Relaxed structures: ZrWC2

Biaxial strain was applied to ZrWC2 in the (0001) plane. Positive strain is tensile. Indices refer to the conventional cell of the ordered crystal (P-6m2). The atoms and the rest of the lattice relaxed, so that the only stress is the imposed one.

ZrWC2 (P-6m2), relaxed in rev-vdW-DF2 (CP2K):
{"group": "P-6m2", "cell": {"a": 3.055, "c": 5.822}, "sites": [["C", "2h", "1/3", "2/3", 0.2743], ["W", "1f", "2/3", "1/3", 0.5], ["Zr", "1e", "2/3", "1/3", 0]]}

ZrWC2 (P-6m2), -1.2% biaxial strain in the (0001) plane, relaxed in PBEsol (GPAW):
{"group": "P-6m2", "cell": {"a": 2.998, "c": 5.802}, "sites": [["C", "2h", "1/3", "2/3", 0.2723], ["W", "1f", "2/3", "1/3", 0.5], ["Zr", "1e", "2/3", "1/3", 0]]}

ZrWC2 (P-6m2), -1.2% biaxial strain in the (0001) plane, relaxed in r2SCAN (VASP):
{"group": "P-6m2", "cell": {"a": 3.028, "c": 5.816}, "sites": [["C", "2h", "1/3", "2/3", 0.2723], ["W", "1f", "2/3", "1/3", 0.5], ["Zr", "1e", "2/3", "1/3", 0]]}

ZrWC2 (P-6m2), -1.2% biaxial strain in the (0001) plane, relaxed in rev-vdW-DF2 (CP2K):
{"group": "P-6m2", "cell": {"a": 3.019, "c": 5.848}, "sites": [["C", "2h", "1/3", "2/3", 0.2739], ["W", "1f", "2/3", "1/3", 0.5], ["Zr", "1e", "2/3", "1/3", 0]]}

ZrWC2 (P-6m2), +1.2% biaxial strain in the (0001) plane, relaxed in PBEsol (GPAW):
{"group": "P-6m2", "cell": {"a": 3.07, "c": 5.752}, "sites": [["C", "2h", "1/3", "2/3", 0.2732], ["W", "1f", "2/3", "1/3", 0.5], ["Zr", "1e", "2/3", "1/3", 0]]}

ZrWC2 (P-6m2), +1.2% biaxial strain in the (0001) plane, relaxed in r2SCAN (VASP):
{"group": "P-6m2", "cell": {"a": 3.102, "c": 5.771}, "sites": [["C", "2h", "1/3", "2/3", 0.2731], ["W", "1f", "2/3", "1/3", 0.5], ["Zr", "1e", "2/3", "1/3", 0]]}

ZrWC2 (P-6m2), +1.2% biaxial strain in the (0001) plane, relaxed in rev-vdW-DF2 (CP2K):
{"group": "P-6m2", "cell": {"a": 3.092, "c": 5.8}, "sites": [["C", "2h", "1/3", "2/3", 0.2746], ["W", "1f", "2/3", "1/3", 0.5], ["Zr", "1e", "2/3", "1/3", 0]]}

ZrWC2 (P-6m2), +2.4% biaxial strain in the (0001) plane, relaxed in PBEsol (GPAW):
{"group": "P-6m2", "cell": {"a": 3.107, "c": 5.729}, "sites": [["C", "2h", "1/3", "2/3", 0.2737], ["W", "1f", "2/3", "1/3", 0.5], ["Zr", "1e", "2/3", "1/3", 0]]}

ZrWC2 (P-6m2), +2.4% biaxial strain in the (0001) plane, relaxed in r2SCAN (VASP):
{"group": "P-6m2", "cell": {"a": 3.138, "c": 5.751}, "sites": [["C", "2h", "1/3", "2/3", 0.2735], ["W", "1f", "2/3", "1/3", 0.5], ["Zr", "1e", "2/3", "1/3", 0]]}

ZrWC2 (P-6m2), +2.4% biaxial strain in the (0001) plane, relaxed in rev-vdW-DF2 (CP2K):
{"group": "P-6m2", "cell": {"a": 3.129, "c": 5.779}, "sites": [["C", "2h", "1/3", "2/3", 0.275], ["W", "1f", "2/3", "1/3", 0.5], ["Zr", "1e", "2/3", "1/3", 0]]}

ZrWC2 (P-6m2), +2.4% biaxial strain in the (0001) plane, other dimensions held, relaxed in PBEsol (GPAW):
{"group": "P-6m2", "cell": {"a": 3.107, "c": 5.776}, "sites": [["C", "2h", "1/3", "2/3", 0.2741], ["W", "1f", "2/3", "1/3", 0.5], ["Zr", "1e", "2/3", "1/3", 0]]}

ZrWC2 (P-6m2), +2.4% biaxial strain in the (0001) plane, other dimensions held, relaxed in r2SCAN (VASP):
{"group": "P-6m2", "cell": {"a": 3.138, "c": 5.793}, "sites": [["C", "2h", "1/3", "2/3", 0.2738], ["W", "1f", "2/3", "1/3", 0.5], ["Zr", "1e", "2/3", "1/3", 0]]}

ZrWC2 (P-6m2), +2.4% biaxial strain in the (0001) plane, other dimensions held, relaxed in rev-vdW-DF2 (CP2K):
{"group": "P-6m2", "cell": {"a": 3.129, "c": 5.822}, "sites": [["C", "2h", "1/3", "2/3", 0.2754], ["W", "1f", "2/3", "1/3", 0.5], ["Zr", "1e", "2/3", "1/3", 0]]}
